Ba2AgInO4 (P4/mmm)

Ba2AgInO4 was modelled from Ba2CuInO4 (P4/mmm) by replacing Cu by Ag.

Method
We optimised the atoms and lattice with plane-wave PBEsol in VASP, keeping the symmetry. We then ran G0W0@PBE (VASP) and the hybrid HSE06 (VASP) on the result. For comparison we relaxed it with the machine-learned potential MACE-MPA-0.

Computing times, on virtual CPUs of a shared server
Method | k-points | One run
PBEsol (VASP) | 6×6×3 | 84 s on 1 CPU
HSE06 (VASP) | 3×3×2 | 12 min on 1 CPU
G0W0@PBE (VASP) | 3×3×1 | 5 min on 8 CPUs
MACE-MPA-0 | n/a | under 1 s on 1 CPU
One run is the wall time to compute the 8-atom cell from scratch, at fixed geometry with those k-points, plus any analysis of its bands, orbitals and charges, which differs between methods.

The G0W0@PBE k-mesh misses a band edge, which was reached by a step of 0.34 eV along the PBEsol bands. The HSE06 k-mesh misses a band edge, which was reached by a step of 0.29 eV along the PBEsol bands.

Structure
The crystal is tetragonal (P4/mmm). Its primitive cell in POSCAR format:
Ba2AgInO4
1.0
4.155 0 0
0 4.155 0
0 0 8.5443
O Ag In Ba
4 1 1 2
Direct
0 0.5 0
0.5 0 0
0 0 0.7338
0 0 0.2662
0 0 0.5
0 0 0
0.5 0.5 0.7782
0.5 0.5 0.2218

Ba has 8 O at 2.81 to 2.96 Å; In has 6 O at 2.08 to 2.27 Å.

Stability
At 0 K, PBEsol finds no imaginary vibration at the zone centre, though MACE-MPA-0 finds it unstable, with imaginary vibration in a supercell of 32 atoms (down to 76i cm⁻¹).

Properties
Band gap (eV): PBEsol gives 1.22, G0W0@PBE gives 2.61, HSE06 gives 2.74
Formation energy (eV/atom): PBEsol gives −1.887, MACE-MPA-0 gives −1.938
Volume per atom (Å³): PBEsol gives 18.44, MACE-MPA-0 gives 19.49
Mean static permittivity: PBEsol gives 20.6
Bulk modulus (GPa): PBEsol gives 87, MACE-MPA-0 gives 73
Harmonic-mean electron mass (m_e): PBEsol gives 0.278
Mean electronic permittivity: PBEsol gives 4.93

In PBEsol the gap is indirect; the valence edge is mainly O p and In d; the conduction edge is mainly In s, Ag d and O s.